Relaxed structures: Cd2Sb2O7

In Cd2Sb2O7, every Sb atom was replaced by Nb, Ta or Bi. Each began in the structure of Cd2Sb2O7, and the atoms and the lattice relaxed within its symmetry.

Cd2Nb2O7 (Fd-3m), unstable to distortion according to a learned potential, relaxed in PBE (Quantum ESPRESSO):
{"group": "Fd-3m", "origin": 2, "cell": {"a": 10.486}, "sites": [["Cd", "16d", 0, 0, 0.5], ["Nb", "16c", 0, 0, 0], ["O", "8b", 0.125, 0.125, 0.625], ["O", "48f", 0.0668, 0.375, 0.375]]}

Cd2Bi2O7 (Fd-3m), relaxed in PBE (Quantum ESPRESSO):
{"group": "Fd-3m", "origin": 2, "cell": {"a": 10.844}, "sites": [["Bi", "16d", 0, 0, 0.5], ["Cd", "16c", 0, 0, 0], ["O", "8a", 0.125, 0.125, 0.125], ["O", "48f", 0.0827, 0.375, 0.875]]}

Cd2Bi2O7 (Fd-3m), held on the lattice of Cd2Sb2O7, relaxed in PBE (Quantum ESPRESSO):
{"group": "Fd-3m", "origin": 2, "cell": {"a": 10.451}, "sites": [["Bi", "16c", 0, 0, 0], ["Cd", "16d", 0, 0, 0.5], ["O", "8b", 0.125, 0.125, 0.625], ["O", "48f", 0.0866, 0.375, 0.375]]}
